Relaxed structures from a DFT study of interstitial Cr in Si3N4 (P31c)

They can include metastable forms and reference structures, such as a clean host or a free molecule. Learned potentials proposed many of the starting structures, and made any amorphous part.

A periodic cell (CrN48Si36, charge -1, atomic moments summing to 3.9 μB), relaxed in r2SCAN:
85
Lattice="3.8763 -6.7139 5.6197 -7.7525 0 5.6197 -3.8763 -6.7139 -5.6197" pbc="T T T"
N -3.905 -6.715 -3.958
N -2.674 -8.865 -2.595
N -6.407 -6.632 -2.609
N -2.638 -4.606 -2.603
N -1.697 -11.13 -1.282
N -5.041 -9.323 -1.31
N -1.026 -6.383 -1.268
N -5.583 -4.378 -1.297
N -1.17 -2.64 -1.283
Si -3.588 -8.407 -1.162
N -3.902 -6.701 -1.174
N -8.735 -6.496 -1.159
Si -5.552 -6.11 -1.203
Si -2.579 -5.584 -1.167
Si -1.367 -9.994 -0.005
Si -6.115 -9.613 0.042
Si -0.227 -7.252 0.01
Si -5.249 -3.254 -0.023
Si -2.322 -2.873 -0.01
Si -7.913 -7.312 0.058
N -2.592 -8.789 0.182
N -6.322 -6.68 0.226
N -2.665 -4.559 0.209
N -5.227 -8.917 1.36
N -1.173 -10.786 1.529
N -1.016 -7.035 1.534
N -5.035 -4.066 1.518
N -1.71 -2.3 1.526
Si 0.282 -11.722 1.646
Si -10.351 -7.851 1.636
Si -2.569 -7.83 1.638
Si -5.425 -7.251 1.585
N -8.763 -7.087 1.596
N -3.825 -6.644 1.646
Si -3.552 -4.964 1.641
Si -1.692 -0.553 1.662
N -3.932 -11.124 2.477
N -7.756 -4.462 2.479
N -0.034 -4.487 2.492
Si -5.461 -10.136 2.736
Si -4.286 -12.778 2.833
Si -2.37 -10.523 2.793
Si -0.226 -6.178 2.814
Si -7.967 -6.134 2.819
Si 1.538 -3.862 2.797
Si -6.179 -3.797 2.79
Si -9.121 -3.436 2.799
Si -1.37 -3.431 2.803
Cr -7.703 -8.981 2.922
N -6.209 -11.819 3.003
N -2.645 -8.822 3.027
N -6.318 -6.7 2.998
N 1.419 -6.696 3.019
N -2.648 -4.571 3.037
N -6.568 -2.125 3.017
N -5.044 -9.351 4.343
N -1.035 -6.413 4.335
N -5.564 -4.394 4.318
Si -3.585 -8.429 4.427
N -3.88 -6.713 4.438
Si -5.498 -6.134 4.439
Si -6.393 -12.448 4.537
Si 2.241 -6.159 4.452
Si -2.561 -5.589 4.452
Si -7.453 -1.734 4.454
N -7.754 -8.954 5.254
N -0.012 -8.947 5.279
N -3.84 -2.278 5.383
Si -6.163 -9.628 5.606
Si -0.24 -7.265 5.627
Si -5.22 -3.303 5.63
N -6.571 -11.313 5.832
N -2.655 -8.823 5.827
N -6.341 -6.731 5.814
N 1.401 -6.736 5.828
N -2.621 -4.588 5.837
N -6.507 -2.139 5.838
N -5.596 -9.023 7.148
N -1.031 -7.064 7.146
N -5.113 -4.189 7.126
Si -2.592 -7.803 7.246
Si -5.496 -7.267 7.24
N -3.896 -6.679 7.241
Si -3.476 -4.899 7.342
N -3.902 -6.77 10.142

A periodic cell (CrN48Si36, charge +1, atomic moments summing to 4 μB), relaxed in r2SCAN:
85
Lattice="3.8763 -6.7139 5.6197 -7.7525 0 5.6197 -3.8763 -6.7139 -5.6197" pbc="T T T"
N -3.895 -6.708 -3.983
N -2.673 -8.852 -2.599
N -6.34 -6.696 -2.597
N -2.639 -4.604 -2.601
N -1.719 -11.117 -1.277
N -5.045 -9.338 -1.285
N -8.79 -6.396 -1.284
N -1.037 -6.387 -1.277
N -5.573 -4.398 -1.284
N -1.176 -2.613 -1.285
Si -3.582 -8.411 -1.172
N -3.888 -6.712 -1.173
Si -5.516 -6.13 -1.18
Si -2.579 -5.583 -1.17
Si -1.386 -9.995 0.004
Si -6.196 -9.61 -0.019
Si -7.98 -7.258 -0.02
Si -0.233 -7.239 0.003
Si -5.238 -3.271 -0.005
Si -2.319 -2.885 -0.006
N -2.647 -8.825 0.21
N -6.341 -6.729 0.207
N -2.682 -4.574 0.212
N -1.159 -10.786 1.533
N -5.617 -9.022 1.544
N -8.778 -7.052 1.544
N -1.033 -7.04 1.532
N -5.05 -4.092 1.528
N -1.699 -2.313 1.526
Si 0.301 -11.723 1.638
Si -10.349 -7.835 1.624
Si -2.573 -7.837 1.638
Si -5.51 -7.27 1.623
N -3.884 -6.71 1.636
Si -3.577 -5.004 1.634
Si -1.649 -0.581 1.635
N -3.873 -11.197 2.479
N -7.767 -4.454 2.479
N -0.032 -4.484 2.479
Si -4.103 -12.884 2.799
Si -2.308 -10.531 2.81
Si -5.204 -10.166 2.805
Si -0.237 -6.172 2.809
Si -7.993 -6.122 2.806
Si -6.191 -3.81 2.8
Si 1.525 -3.848 2.807
Si -9.126 -3.432 2.809
Si -1.378 -3.442 2.8
N -6.522 -11.301 3.019
Cr -7.782 -8.95 2.984
N -2.689 -8.848 3.019
N -6.351 -6.693 3.018
N 1.411 -6.682 3.019
N -2.653 -4.598 3.024
N -6.555 -2.127 3.024
N -5.039 -9.342 4.341
N -1.042 -6.409 4.337
N -5.588 -4.399 4.337
Si -6.449 -12.309 4.446
Si -3.569 -8.412 4.449
N -3.892 -6.713 4.448
Si -5.516 -6.13 4.446
Si 2.23 -6.141 4.45
Si -2.573 -5.595 4.441
Si -7.457 -1.698 4.441
N -7.767 -8.949 5.244
N -0.014 -8.95 5.304
N -3.89 -2.235 5.293
Si -6.176 -9.615 5.622
Si -0.235 -7.264 5.616
Si -5.247 -3.266 5.601
N -6.558 -11.293 5.83
N -2.643 -8.827 5.832
N -6.341 -6.732 5.83
N 1.408 -6.733 5.833
N -2.68 -4.58 5.827
N -6.525 -2.111 5.827
N -1.044 -7.014 7.146
N -5.603 -9.024 7.151
Si -3.565 -5.03 7.242
N -5.028 -4.06 7.165
Si -2.568 -7.837 7.255
Si -5.524 -7.291 7.258
N -3.892 -6.719 7.256
N -3.89 -6.71 10.067

A periodic cell (CrN48Si36, charge +3, atomic moments summing to 2.7 μB), relaxed in r2SCAN:
85
Lattice="3.8763 -6.7139 5.6197 -7.7525 0 5.6197 -3.8763 -6.7139 -5.6197" pbc="T T T"
N -3.883 -6.693 -3.981
N -2.625 -8.823 -2.614
N -6.341 -6.704 -2.587
N -2.633 -4.601 -2.571
N -1.67 -11.111 -1.286
N -5.02 -9.336 -1.288
N -1.04 -6.409 -1.252
N -5.617 -4.395 -1.268
N -1.126 -2.657 -1.25
Si -3.556 -8.413 -1.181
N -3.897 -6.714 -1.16
N -8.747 -6.325 -1.222
Si -5.512 -6.126 -1.191
Si -2.58 -5.59 -1.138
Si -7.984 -7.459 -0.078
Si -1.38 -9.981 -0.012
Si -6.124 -9.677 -0.013
Si -0.23 -7.277 0.033
Si -5.199 -3.261 -0.005
Si -2.299 -2.897 0.022
N -2.636 -8.817 0.21
N -6.447 -6.63 0.233
N -2.677 -4.578 0.232
Cr -8.215 -5.092 0.452
N -1.137 -10.794 1.519
N -5.589 -9.014 1.514
N -1.041 -7.014 1.539
N -8.771 -6.888 1.454
N -5.05 -4.111 1.519
N -1.667 -2.312 1.534
Si -10.349 -7.819 1.625
Si -2.572 -7.826 1.637
Si -5.521 -7.286 1.644
N -3.903 -6.712 1.635
Si -1.639 -0.585 1.638
Si 0.304 -11.718 1.68
Si -3.565 -5.017 1.653
N -7.782 -4.5 2.379
N -3.874 -11.176 2.468
N 0.006 -4.473 2.501
Si -4.077 -12.854 2.758
Si -2.301 -10.516 2.79
Si -5.227 -10.146 2.79
Si -0.224 -6.164 2.814
Si -6.155 -3.809 2.797
Si 1.578 -3.825 2.8
Si -1.351 -3.451 2.804
Si -9.15 -3.409 2.846
Si -7.959 -6.213 2.9
N -6.519 -11.298 3.02
N -2.67 -8.842 3.018
N -6.343 -6.733 3.045
N 1.417 -6.7 3.034
N -2.639 -4.601 3.035
N -6.552 -2.144 3.023
N -1.029 -6.422 4.342
N -5.64 -4.429 4.334
Si -6.505 -12.301 4.395
N -4.992 -9.398 4.374
Si -3.538 -8.412 4.448
Si -2.551 -5.611 4.446
Si -7.435 -1.704 4.447
N -3.88 -6.722 4.454
Si -5.507 -6.162 4.466
Si 2.219 -6.129 4.455
N -3.847 -2.355 5.248
N -7.765 -8.966 5.295
N 0.017 -8.948 5.307
Si -6.192 -9.528 5.621
Si -0.218 -7.261 5.618
Si -5.246 -3.329 5.612
N -2.638 -8.858 5.847
N -6.327 -6.778 5.839
N 1.418 -6.723 5.848
N -6.432 -2.059 5.805
N -6.373 -11.308 5.879
N -2.632 -4.622 5.85
N -5.037 -4.112 7.138
N -5.564 -9.029 7.167
N -1.032 -7.033 7.165
Si -3.565 -5.027 7.246
Si -2.565 -7.84 7.255
Si -5.505 -7.284 7.28
N -3.876 -6.722 7.274
N -3.892 -6.716 10.081

A periodic cell (CrN48Si36, atomic moments summing to 3.5 μB), relaxed in r2SCAN:
85
Lattice="3.8763 -6.7139 5.6197 -7.7525 0 5.6197 -3.8763 -6.7139 -5.6197" pbc="T T T"
N -3.923 -6.744 -3.98
N -2.664 -8.857 -2.603
N -6.32 -6.637 -2.552
N -2.628 -4.631 -2.606
N -1.626 -11.098 -1.307
N -5.002 -9.372 -1.277
N -1.013 -6.421 -1.278
N -5.543 -4.383 -1.268
N -1.141 -2.652 -1.296
Si -3.547 -8.426 -1.174
N -3.87 -6.728 -1.158
N -8.771 -6.368 -1.245
Si -2.55 -5.619 -1.182
Si -5.486 -6.113 -1.142
Si -1.331 -9.992 -0.004
Si -6.16 -9.623 -0.014
Si -7.964 -7.253 0.004
Si -0.211 -7.27 0.007
Si -5.203 -3.264 0.001
Si -2.264 -2.939 -0.01
N -2.615 -8.836 0.211
N -6.321 -6.733 0.23
N -2.656 -4.616 0.205
N -1.154 -10.803 1.534
N -5.585 -9.038 1.526
N -8.779 -7.055 1.533
N -1.009 -7.037 1.547
N -5.008 -4.102 1.541
N -1.589 -2.399 1.509
Si 0.291 -11.765 1.637
Si -2.542 -7.852 1.641
Si -10.344 -7.842 1.63
Si -5.501 -7.307 1.644
N -3.87 -6.74 1.643
Si -3.535 -5.049 1.633
Si -1.749 -0.618 1.619
N -3.87 -11.167 2.497
N -7.75 -4.503 2.478
N 0.054 -4.526 2.521
Cr -3.64 -2.014 2.681
Si -4.098 -12.834 2.844
Si -2.288 -10.535 2.813
Si -5.229 -10.152 2.81
Si -7.968 -6.191 2.806
Si -0.195 -6.207 2.845
Si -6.186 -3.852 2.801
Si 1.605 -3.82 2.801
Si -9.105 -3.468 2.791
Si -1.29 -3.497 2.805
N -6.5 -11.318 3.02
N -2.655 -8.851 3.032
N -6.319 -6.707 3.029
N 1.451 -6.722 3.02
N -2.587 -4.656 3.018
N -6.532 -2.153 3.014
N -5.03 -9.343 4.344
N -5.561 -4.414 4.334
N -0.994 -6.447 4.384
Si 2.288 -6.118 4.41
Si -7.435 -1.713 4.44
Si -6.436 -12.303 4.452
Si -3.552 -8.428 4.453
N -3.864 -6.729 4.456
Si -5.493 -6.15 4.451
Si -2.522 -5.634 4.459
N -3.859 -2.234 5.205
N -7.738 -8.952 5.309
N 0.042 -8.966 5.34
Si -6.178 -9.619 5.62
Si -5.22 -3.276 5.598
Si -0.137 -7.273 5.702
N -6.56 -11.302 5.839
N -2.616 -8.832 5.841
N -6.321 -6.741 5.832
N 1.47 -6.666 5.786
N -2.66 -4.589 5.824
N -6.494 -2.12 5.818
N -5.548 -9.044 7.143
N -5.005 -4.069 7.134
Si -5.502 -7.308 7.25
N -1.051 -6.996 7.192
N -3.884 -6.712 7.25
Si -2.576 -7.83 7.256
Si -3.552 -5.015 7.251
N -3.85 -6.728 10.044

A periodic cell (CrN48Si36, charge -2, atomic moments summing to 1.7 μB), relaxed in r2SCAN:
85
Lattice="3.8763 -6.7139 5.6197 -7.7525 0 5.6197 -3.8763 -6.7139 -5.6197" pbc="T T T"
N -3.832 -6.741 -3.997
N -2.673 -8.837 -2.622
N -6.303 -6.715 -2.602
N -2.612 -4.615 -2.607
N -1.704 -11.088 -1.29
N -5.088 -9.305 -1.326
N -8.732 -6.431 -1.322
N -1.011 -6.394 -1.288
N -1.145 -2.619 -1.262
Si -3.623 -8.384 -1.237
N -3.886 -6.682 -1.212
Si -5.512 -6.087 -1.194
Si -2.556 -5.593 -1.18
N -5.59 -4.376 -1.236
Si -6.17 -9.582 0.005
Si -7.939 -7.254 -0.024
Si -0.209 -7.257 -0.005
Si -5.241 -3.257 0.003
Si -2.302 -2.885 0.006
Si -1.473 -9.967 0.06
N -2.785 -8.847 0.139
N -6.305 -6.728 0.203
N -2.646 -4.576 0.208
N -1.199 -11.076 1.401
N -5.595 -9.007 1.532
N -8.746 -7.027 1.519
N -5.02 -4.079 1.54
N -1.677 -2.305 1.52
Si 0.358 -11.728 1.569
Si -10.285 -7.835 1.619
Si -5.45 -7.282 1.624
N -0.993 -7.028 1.553
N -3.824 -6.729 1.611
Si -3.553 -5.05 1.619
Si -1.595 -0.558 1.631
Si -2.494 -8.053 1.676
Cr -0.305 -9.142 1.971
N -3.765 -11.15 2.505
N -7.744 -4.456 2.494
N -0.003 -4.452 2.486
Si -4.032 -12.811 2.782
Si -2.128 -10.297 2.803
Si -7.954 -6.154 2.794
Si -0.213 -6.135 2.816
Si -6.17 -3.8 2.801
Si 1.578 -3.807 2.807
Si -9.105 -3.435 2.83
Si -1.373 -3.434 2.791
Si -5.045 -10.038 2.86
N -6.404 -11.284 2.997
N -3.223 -8.843 3.039
N -6.303 -6.658 3.011
N 1.437 -6.646 3.027
N -2.631 -4.609 3.009
N -6.534 -2.112 3.018
N -1.025 -6.396 4.342
N -5.577 -4.369 4.341
Si -6.37 -12.31 4.383
Si -2.567 -5.583 4.446
Si -7.431 -1.683 4.443
N -5.156 -9.327 4.491
N -3.906 -6.66 4.522
Si -5.516 -6.095 4.451
Si 2.274 -6.092 4.454
Si -3.722 -8.385 4.562
N -7.824 -8.953 5.296
N 0.003 -8.941 5.348
N -3.867 -2.229 5.293
Si -0.205 -7.25 5.619
Si -5.208 -3.256 5.615
Si -6.301 -9.686 5.732
N -6.433 -11.395 5.805
N -2.633 -8.785 5.848
N -6.33 -6.706 5.837
N 1.447 -6.747 5.812
N -2.654 -4.554 5.815
N -6.489 -2.107 5.816
N -1.003 -6.98 7.144
N -5.605 -8.985 7.222
N -5.011 -4.067 7.153
Si -2.533 -7.79 7.268
Si -5.495 -7.25 7.265
N -3.852 -6.67 7.276
Si -3.505 -4.963 7.273
N -3.853 -6.696 10.043

A periodic cell (CrN48Si36, charge -3, atomic moments summing to 2.5 μB), relaxed in r2SCAN:
85
Lattice="3.8763 -6.7139 5.6197 -7.7525 0 5.6197 -3.8763 -6.7139 -5.6197" pbc="T T T"
N -3.827 -6.7 -3.992
N -2.668 -8.841 -2.591
N -6.266 -6.779 -2.646
N -2.594 -4.562 -2.596
N -1.718 -11.074 -1.282
N -5.009 -9.329 -1.265
N -0.997 -6.384 -1.268
N -5.558 -4.386 -1.289
N -1.058 -2.559 -1.295
Si -3.549 -8.384 -1.172
N -3.857 -6.687 -1.185
Si -5.572 -6.177 -1.185
Si -2.545 -5.574 -1.193
Si -8.015 -6.992 -0.107
Si -2.2 -2.86 -0.057
Si -1.312 -9.972 -0.015
Si -6.186 -9.526 0.027
Si -0.186 -7.231 -0.004
Si -5.15 -3.243 -0.029
N -2.584 -8.791 0.203
N -2.63 -4.555 0.194
N -6.173 -6.851 0.252
N -1.12 -10.773 1.529
N -0.981 -7.003 1.535
N -4.999 -4.088 1.5
N -1.636 -2.317 1.504
Si 0.35 -11.709 1.634
N -5.495 -9.059 1.576
Si -10.276 -7.846 1.623
Si -2.512 -7.815 1.629
N -8.752 -7.079 1.579
Si -3.521 -4.996 1.615
Si -1.574 -0.579 1.594
Si -5.432 -7.338 1.668
N -3.808 -6.697 1.673
N -3.813 -11.191 2.373
N -7.735 -4.53 2.478
N 0.006 -4.463 2.497
Si -2.298 -10.523 2.761
Si -5.203 -10.257 2.813
Si -7.951 -6.211 2.797
Si -0.193 -6.142 2.82
Si -6.177 -3.85 2.767
Si 1.577 -3.803 2.793
Si -9.017 -3.397 2.837
Si -1.329 -3.407 2.809
N -6.652 -2.223 2.857
N -6.583 -11.257 2.978
N -2.618 -8.824 3.009
N -6.283 -6.705 3.04
N 1.443 -6.661 3.014
N -2.603 -4.578 3.009
Si -4.1 -12.934 3.073
N -5.47 -0.449 4.213
N -5.526 -4.37 4.314
Si -6.202 -12.271 4.414
N -4.97 -9.364 4.37
Si -3.514 -8.392 4.423
N -3.845 -6.691 4.444
N -0.999 -6.379 4.354
Si -5.474 -6.1 4.446
Si 2.279 -6.1 4.447
Si -2.533 -5.553 4.447
Si -7.113 -1.469 4.38
Cr -3.926 -11.413 4.873
N -7.723 -8.911 5.294
N 0.069 -8.92 5.299
N -3.853 -2.162 5.353
Si -6.168 -9.596 5.636
Si -5.189 -3.213 5.615
Si -0.187 -7.227 5.665
N -6.591 -11.239 5.834
N -2.557 -8.792 5.781
N -6.293 -6.71 5.834
N 1.45 -6.706 5.823
N -2.676 -4.537 5.811
N -6.543 -2.182 5.879
N -5.061 -4.107 7.122
N -5.54 -9.006 7.15
Si -2.504 -7.812 7.232
N -0.984 -7.002 7.186
N -3.846 -6.705 7.225
Si -3.572 -4.991 7.233
Si -5.469 -7.278 7.266
N -3.885 -6.587 10.071

A periodic cell (CrN48Si36, charge -3, atomic moments summing to 2.6 μB), relaxed in r2SCAN:
85
Lattice="3.8763 -6.7139 5.6197 -7.7525 0 5.6197 -3.8763 -6.7139 -5.6197" pbc="T T T"
N -3.983 -6.834 -3.983
Si -3.312 -5.229 -4.001
N -2.698 -8.89 -2.588
N -6.362 -6.727 -2.596
N -2.758 -4.469 -2.498
N -1.716 -11.138 -1.274
N -5.013 -9.376 -1.283
N -5.571 -4.409 -1.288
N -1.233 -2.593 -1.288
Si -3.548 -8.43 -1.177
N -3.861 -6.728 -1.187
N -8.781 -6.433 -1.205
N -1.045 -6.316 -1.217
Si -5.488 -6.147 -1.218
Si -2.575 -5.564 -1.173
Si -1.304 -10.035 0.027
Si -6.198 -9.63 -0.05
Si -0.247 -7.206 -0.02
Si -5.26 -3.31 0.01
Si -2.358 -2.911 -0.007
N -2.632 -8.867 0.221
Si -7.961 -7.314 0.216
N -6.282 -6.699 0.156
N -2.721 -4.586 0.24
N -1.102 -10.856 1.531
N -5.614 -9.054 1.533
N -1.037 -7.049 1.545
N -9.491 -6.213 1.536
N -1.782 -2.357 1.539
Si -2.584 -7.859 1.625
Si -10.164 -7.822 1.603
Si -5.604 -7.264 1.631
N -3.897 -6.746 1.638
N -5.064 -4.101 1.557
Si -1.68 -0.619 1.64
Si -3.603 -5.045 1.652
Cr -7.895 -8.636 2.154
N -3.855 -11.224 2.507
N -7.788 -4.517 2.543
N -0.019 -4.51 2.48
Si -8.109 -6.346 2.687
Si -2.252 -10.567 2.77
Si -5.2 -10.192 2.794
Si -0.233 -6.193 2.811
Si -6.238 -3.886 2.847
Si 1.542 -3.833 2.825
Si -9.138 -3.476 2.823
Si -1.369 -3.462 2.797
Si -4.121 -12.915 2.876
N -6.469 -11.371 2.99
N -2.676 -8.873 3.015
N 1.41 -6.713 3.03
N -2.637 -4.641 3.027
N -6.601 -2.166 3.015
N -6.241 -6.584 3.052
N -5.05 -9.338 4.318
N -1.036 -6.428 4.346
Si -3.573 -8.43 4.433
N -5.558 -4.376 4.39
Si -7.493 -1.72 4.441
Si -6.429 -12.335 4.459
N -3.865 -6.729 4.488
Si 2.232 -6.151 4.465
Si -5.494 -6.096 4.472
Si -2.564 -5.617 4.452
N -3.834 -2.284 5.11
N -7.783 -8.892 5.24
N -0.052 -8.967 5.318
Si -6.228 -9.576 5.583
Si -0.254 -7.287 5.637
Si -5.233 -3.173 5.622
N -6.722 -11.198 5.689
N -2.658 -8.851 5.829
N 1.376 -6.764 5.826
N -2.65 -4.612 5.837
N -6.612 -2.161 5.802
N -6.334 -6.722 5.851
N -5.593 -9.046 7.131
N -1.056 -7.045 7.176
Si -3.557 -5.039 7.249
N -5.002 -4.049 7.183
Si -2.588 -7.872 7.266
Si -5.53 -7.319 7.26
N -3.9 -6.736 7.259
N -3.896 -6.724 10.05

A periodic cell (CrN96Si72, charge +2, atomic moments summing to 3.4 μB), relaxed in r2SCAN:
169
Lattice="0 13.4278 0 11.6288 6.7139 0 -3.8763 6.7139 -11.2395" pbc="T T T"
Si 6.375 16.841 -11.222
Si 7.53 19.638 -11.207
Si 5.446 23.973 -11.238
N -2.678 8.854 -11.025
N 1.244 11.311 -11.023
N -2.458 13.406 -11.012
N 5.297 13.401 -11.022
N 1.209 15.564 -11.027
N -2.625 18.024 -11.025
N 5.133 18.027 -11.012
N 1.425 20.113 -11.026
N 5.082 22.283 -11.022
N 2.712 9.333 -9.709
N -1.725 11.113 -9.709
N 2.849 13.122 -9.709
N -1.159 16.043 -9.716
N 6.609 16.069 -9.696
N 2.194 17.825 -9.715
N -1.026 19.834 -9.71
N 6.733 19.815 -9.693
N 6.066 24.538 -9.708
Si 1.321 12.304 -9.597
Si -1.625 12.85 -9.586
Si 6.122 12.843 -9.596
N 0.001 13.424 -9.598
N 7.752 13.425 -9.597
Si 0.315 15.128 -9.601
Si 8.07 15.121 -9.591
Si -2.557 19.018 -9.602
Si 5.185 19.02 -9.581
Si 2.246 19.559 -9.599
N 3.877 20.144 -9.597
Si 4.184 21.847 -9.594
N -0.005 8.952 -8.744
N 3.88 15.667 -8.744
N 7.754 22.375 -8.746
Si -0.222 7.264 -8.434
Si 1.569 9.605 -8.433
Si -1.354 9.985 -8.425
Si 3.658 13.977 -8.433
Si -2.303 16.316 -8.439
Si 5.447 16.317 -8.416
Si 2.527 16.699 -8.435
Si 7.534 20.694 -8.413
Si 6.402 23.41 -8.433
N -2.628 8.822 -8.211
N 1.204 11.29 -8.215
N -2.454 13.448 -8.209
N 5.302 13.451 -8.215
N 1.246 15.542 -8.216
N -2.664 18.004 -8.216
N 5.082 18.004 -8.206
N 1.42 20.16 -8.213
N 5.123 22.253 -8.215
N -1.03 7.017 -6.889
N 2.188 9.031 -6.901
N -1.163 10.81 -6.899
N 6.591 10.805 -6.9
N 2.851 13.731 -6.902
N -1.689 15.737 -6.902
N 6.067 15.74 -6.892
N 2.716 17.521 -6.896
N 6.723 20.445 -6.893
Si 2.251 7.301 -6.8
Si 0.313 11.725 -6.791
Si 8.057 11.724 -6.805
N 0.001 13.426 -6.785
N 7.753 13.425 -6.782
Si -1.627 14.002 -6.788
Si 6.122 14.006 -6.791
Si 1.32 14.542 -6.798
Si 9.065 14.548 -6.788
Si 4.188 18.442 -6.784
N 3.875 20.142 -6.782
Si 5.193 21.263 -6.791
N 3.879 11.191 -5.928
N -0.001 17.894 -5.939
N 7.75 17.902 -5.93
Si -0.201 6.151 -5.652
Si 2.526 10.158 -5.626
Si 5.448 10.535 -5.624
Si 3.656 12.879 -5.625
Si -1.355 16.86 -5.639
Si 6.398 16.871 -5.619
Si 1.572 17.237 -5.635
Si 9.321 17.251 -5.626
Si 7.531 19.59 -5.619
N 1.422 6.701 -5.406
N 5.088 8.847 -5.405
N 1.244 11.313 -5.404
N 8.991 11.303 -5.41
N 5.3 13.408 -5.405
N 1.213 15.557 -5.407
N 8.971 15.556 -5.397
N 5.112 18.024 -5.396
N 9.172 20.13 -5.401
N -1.131 2.653 -4.069
N 2.716 9.33 -4.092
N 6.076 11.116 -4.091
N 2.848 13.129 -4.092
N 6.599 16.048 -4.086
N 2.124 17.83 -4.062
N 9.927 17.839 -4.092
N 6.719 19.835 -4.088
Si 2.248 6.145 -3.997
N -0.976 6.309 -4.03
N 3.868 6.714 -3.968
Si 4.19 8.418 -3.986
Si 1.321 12.311 -3.987
Si 9.028 12.292 -4.011
Si 6.112 12.848 -3.984
N -0.002 13.428 -3.976
N 7.754 13.425 -3.97
Si 0.333 15.115 -3.986
Si 8.066 15.136 -3.98
Si 5.192 19.016 -3.977
Si 9.994 19.57 -3.983
N 0.011 9.012 -3.16
N 7.733 8.954 -3.138
N 3.888 15.657 -3.132
Si 7.518 7.258 -2.81
Si -0.237 7.384 -2.812
Si 9.302 9.537 -2.815
Si 1.595 9.643 -2.818
Si 6.376 9.982 -2.819
Si 3.662 13.968 -2.814
Si 5.458 16.316 -2.808
Si 2.555 16.683 -2.811
Si 10.268 16.737 -2.812
N 1.352 6.658 -2.574
N 5.108 8.828 -2.591
N 1.224 11.314 -2.588
N 9.103 11.288 -2.563
N 5.304 13.442 -2.592
N 9.026 15.529 -2.605
N 1.236 15.566 -2.584
N 5.077 18.002 -2.595
N 9.174 20.186 -2.6
Cr -0.255 4.832 -2.532
N 2.714 4.098 -1.286
N 6.718 7.017 -1.28
N 2.174 9.016 -1.294
N 9.935 9.018 -1.273
N 6.617 10.806 -1.296
N 2.852 13.739 -1.282
N 10.607 13.754 -1.278
N 6.074 15.736 -1.281
N 10.469 17.531 -1.278
Si 4.197 5.014 -1.167
N 3.864 6.712 -1.172
Si 2.239 7.287 -1.158
Si 9.998 7.275 -1.163
Si 5.188 7.835 -1.167
Si 0.32 11.73 -1.165
N 0.002 13.43 -1.166
N 7.762 13.419 -1.173
Si 6.123 14.002 -1.168
Si 1.32 14.546 -1.166
Si 9.053 14.565 -1.162
Si 8.078 11.725 -1.148
N -0.011 4.485 -0.439
N 3.882 11.185 -0.325
N 7.75 17.903 -0.319
Si 1.595 3.807 -0.001
Si 7.527 6.161 0
Si 2.529 10.15 -0.007
Si 5.457 10.538 -0.008
Si 3.656 12.873 -0.004
Si 6.402 16.866 -0.002
